Relaxed structures: Li3SiC2

In Li3SiC2, every Si atom was replaced by Ge or Sn. Each began in the structure of Li3SiC2, and the atoms and the lattice relaxed within its symmetry.

Li3GeC2 (Imm2), held on the lattice of Li3SiC2, relaxed in PBE (GPAW):
{"group": "Imm2", "cell": {"a": 3.972, "b": 5.649, "c": 16.276}, "sites": [["C", "2a", 0, 0, 0.2925], ["C", "2a", 0, 0, 0.3702], ["C", "2a", 0, 0, 0.6003], ["C", "2a", 0, 0, 0.9445], ["Ge", "2a", 0, 0, 0.0532], ["Ge", "2a", 0, 0, 0.7104], ["Li", "4d", 0, 0.2262, 0.1843], ["Li", "4d", 0, 0.2291, 0.4803], ["Li", "4d", 0, 0.2544, 0.8498]]}
